Trigonal Ba3TiNb2O9 from first principles

Ba3TiNb2O9 was derived from SrTiO3 (Pm-3m) by replacing Sr by Ba, then replacing 66.7% of the Ti by Nb in an ordered pattern.

VASP relaxed the cell in PBE, with PBE PAW potentials (O, Ti_sv, Nb_sv, Ba_sv), a 520 eV cutoff, Gaussian smearing of 0.1 eV. A copy was also relaxed with the machine-learned potential SevenNet-l3i5.

Computing times, on virtual CPUs of a shared server
Method | k-points | One run
PBE (VASP) | 6×6×5 | 3.7 min on 2 CPUs
SevenNet-l3i5 | n/a | under 1 s on 1 CPU
One run is the wall time to compute the 15-atom cell from scratch, at fixed geometry with those k-points, plus any analysis of its bands, orbitals and charges, which differs between methods.

The density of states is a broadened average over interpolated bands, and can be 20% or more from the value at the Fermi level itself.

Trigonal, P-3m1 (No. 164), with a = 5.797 Å, c = 7.100 Å
O 6i (0.3330, 0.1665, 0.166), 3f (0, 1/2, 1/2)
Nb 2d (2/3, 1/3, 0.329)
Ti 1a (0, 0, 0)
Ba 2d (1/3, 2/3, 0.164), 1b (0, 0, 1/2)

At 0 K, SevenNet-l3i5 finds no imaginary vibration in a supercell of 60 atoms. Its PBE energy of mixing from BaTiO3 and BaNbO3 in the Pm-3m structure is −21 meV/atom.

Method | Formation energy (eV/atom) | Volume per atom (Å³) | Bulk modulus (GPa) | Density of states within 0.4 eV of E_F (states/eV per atom)
PBE | −2.948 | 13.78 | n/a | 0.24
SevenNet-l3i5 | −2.876 | 13.96 | 154 | n/a

It has no band gap in PBE, and the states at the Fermi level are mainly Nb d and Ti d.